Relaxed structures: Cd7S2Se5

The S and Se atoms of Cd7S2Se5 were arranged in different patterns on the sites that they share. All patterns used one cell of 14 atoms with 7 of these sites, and the atoms and the lattice relaxed.

Cd7S2Se5 (Immm), Immm order with 48% unlike pairs, relaxed in PBE (VASP):
{"group": "Immm", "cell": {"a": 4.003, "b": 5.683, "c": 28.125}, "sites": [["Cd", "2c", 0, 0, 0.5], ["Cd", "4i", 0, 0, 0.0739], ["Cd", "4i", 0, 0, 0.2095], ["Cd", "4i", 0, 0, 0.3555], ["S", "4j", 0, 0.5, 0.3575], ["Se", "2b", 0, 0.5, 0.5], ["Se", "4j", 0, 0.5, 0.0729], ["Se", "4j", 0, 0.5, 0.2155]]}

Cd7S2Se5 (Immm), Immm order with 43% unlike pairs, relaxed in PBE (VASP):
{"group": "Immm", "cell": {"a": 4.005, "b": 5.681, "c": 28.123}, "sites": [["Cd", "2a", 0, 0, 0], ["Cd", "4i", 0, 0, 0.1366], ["Cd", "4i", 0, 0, 0.2833], ["Cd", "4i", 0, 0, 0.4283], ["S", "4j", 0, 0.5, 0.4307], ["Se", "2d", 0, 0.5, 0], ["Se", "4j", 0, 0.5, 0.1424], ["Se", "4j", 0, 0.5, 0.2885]]}

Cd7S2Se5 (Immm), Immm order with 29% unlike pairs, relaxed in PBE (VASP):
{"group": "Immm", "cell": {"a": 4.0, "b": 5.686, "c": 28.128}, "sites": [["Cd", "2a", 0, 0, 0], ["Cd", "4i", 0, 0, 0.1469], ["Cd", "4i", 0, 0, 0.2818], ["Cd", "4i", 0, 0, 0.4273], ["S", "4j", 0, 0.5, 0.2844], ["Se", "2d", 0, 0.5, 0], ["Se", "4j", 0, 0.5, 0.1459], ["Se", "4j", 0, 0.5, 0.4268]]}
